Crystal record: Co4Pt3Pd (Pmmm)

The starting structure is that of CoPt (P4/mmm), with 1/4 of the Pt replaced by Pd in one ordered arrangement.

Structure relaxed by PBEsol in the program VASP. Relaxed separately: the machine-learned potential MACE-MPA-0.

Computing times, on virtual CPUs of a shared Intel Xeon server
Method | k-points | One run
PBEsol (VASP) | 14×7×5 | 4.1 min on 2 CPUs
MACE-MPA-0 | n/a | under 1 s on 1 CPU
One run is the wall time to compute the 8-atom cell from scratch, at fixed geometry with those k-points, plus any analysis of its bands, orbitals and charges, which differs between methods.

The density of states is a broadened average over interpolated bands, and can be 20% or more from the value at the Fermi level itself. Bulk Co4Pt3Pd was computed with parallel spins. At its relaxed geometry under PBEsol, the lower of two antiparallel starts ends about 30 meV per magnetic atom higher, and no other order was tried.

data_Co4Pt3Pd
_symmetry_space_group_name_H-M 'Pmmm'
_symmetry_Int_Tables_number 47
_cell_length_a 2.648
_cell_length_b 5.298
_cell_length_c 7.325
_cell_angle_alpha 90
_cell_angle_beta 90
_cell_angle_gamma 90
loop_
_atom_site_label
_atom_site_fract_x
_atom_site_fract_y
_atom_site_fract_z
Co1 0 0.2513 0.2502
Pd1 0.5 0 0.5
Pt1 0.5 0 0
Pt2 0.5 0.5 0
Pt3 0.5 0.5 0.5

Property | PBEsol | MACE-MPA-0
Bulk modulus (GPa) | 243 | 218
Density of states within 0.4 eV of E_F (states/eV per atom) | 1.20 | n/a
Shear modulus (GPa) | 120 | 105

The force field EAM disagrees on the shear modulus, giving 67 GPa.

At 0 K, PBEsol finds no imaginary vibration at the zone centre, though MACE-MPA-0 finds it unstable, with imaginary vibration at the zone centre (down to 29i cm⁻¹).